Relaxed structures: MnAl

In MnAl, one Al atom in 16 was replaced by Sc or Zr. All runs used one cell of 32 atoms, in which the atoms and the lattice relaxed.

Sc substituting for Al in MnAl (P4/mmm), 1 in 16, spin-polarized, relaxed in r2SCAN:
{"group": "I4/mmm", "cell": {"a": 7.797, "c": 14.36}, "sites": [["Al", "2b", 0, 0, 0.5], ["Al", "4c", 0, 0.5, 0], ["Al", "4d", 0, 0.5, 0.25], ["Al", "4e", 0, 0, 0.2441], ["Al", "8f", 0.25, 0.25, 0.25], ["Al", "8h", 0.2454, 0.2454, 0.5], ["Mn", "16n", 0, 0.2472, 0.3728], ["Mn", "16n", 0, 0.2578, 0.1252], ["Sc", "2a", 0, 0, 0]]}

Sc substituting for Al in MnAl (P4/mmm), 1 in 16, spin-polarized, relaxed in PBEsol:
{"group": "I4/mmm", "cell": {"a": 7.806, "c": 13.578}, "sites": [["Al", "2b", 0, 0, 0.5], ["Al", "4c", 0, 0.5, 0], ["Al", "4d", 0, 0.5, 0.25], ["Al", "4e", 0, 0, 0.2432], ["Al", "8f", 0.25, 0.25, 0.25], ["Al", "8h", 0.2472, 0.2472, 0.5], ["Mn", "16n", 0, 0.2474, 0.3729], ["Mn", "16n", 0, 0.2591, 0.1257], ["Sc", "2a", 0, 0, 0]]}

Sc substituting for Al in MnAl (P4/mmm), 1 in 16, spin-polarized, relaxed in HSE06 (doubtful):
{"group": "I4/mmm", "cell": {"a": 8.15, "c": 15.097}, "sites": [["Al", "2b", 0, 0, 0.5], ["Al", "4c", 0, 0.5, 0], ["Al", "4d", 0, 0.5, 0.25], ["Al", "4e", 0, 0, 0.2426], ["Al", "8f", 0.25, 0.25, 0.25], ["Al", "8h", 0.2458, 0.2458, 0.5], ["Mn", "16n", 0, 0.2461, 0.3714], ["Mn", "16n", 0, 0.2578, 0.1246], ["Sc", "2a", 0, 0, 0]]}

Zr substituting for Al in MnAl (P4/mmm), 1 in 16, spin-polarized, relaxed in r2SCAN:
{"group": "I4/mmm", "cell": {"a": 7.821, "c": 14.278}, "sites": [["Al", "2b", 0, 0, 0.5], ["Al", "4c", 0, 0.5, 0], ["Al", "4d", 0, 0.5, 0.25], ["Al", "4e", 0, 0, 0.2439], ["Al", "8f", 0.25, 0.25, 0.25], ["Al", "8h", 0.2439, 0.2439, 0.5], ["Mn", "16n", 0, 0.2477, 0.3728], ["Mn", "16n", 0, 0.2589, 0.1251], ["Zr", "2a", 0, 0, 0]]}

Zr substituting for Al in MnAl (P4/mmm), 1 in 16, spin-polarized, relaxed in PBEsol:
{"group": "I4/mmm", "cell": {"a": 7.83, "c": 13.538}, "sites": [["Al", "2b", 0, 0, 0.5], ["Al", "4c", 0, 0.5, 0], ["Al", "4d", 0, 0.5, 0.25], ["Al", "4e", 0, 0, 0.2426], ["Al", "8f", 0.25, 0.25, 0.25], ["Al", "8h", 0.2452, 0.2452, 0.5], ["Mn", "16n", 0, 0.2473, 0.3724], ["Mn", "16n", 0, 0.2601, 0.1254], ["Zr", "2a", 0, 0, 0]]}
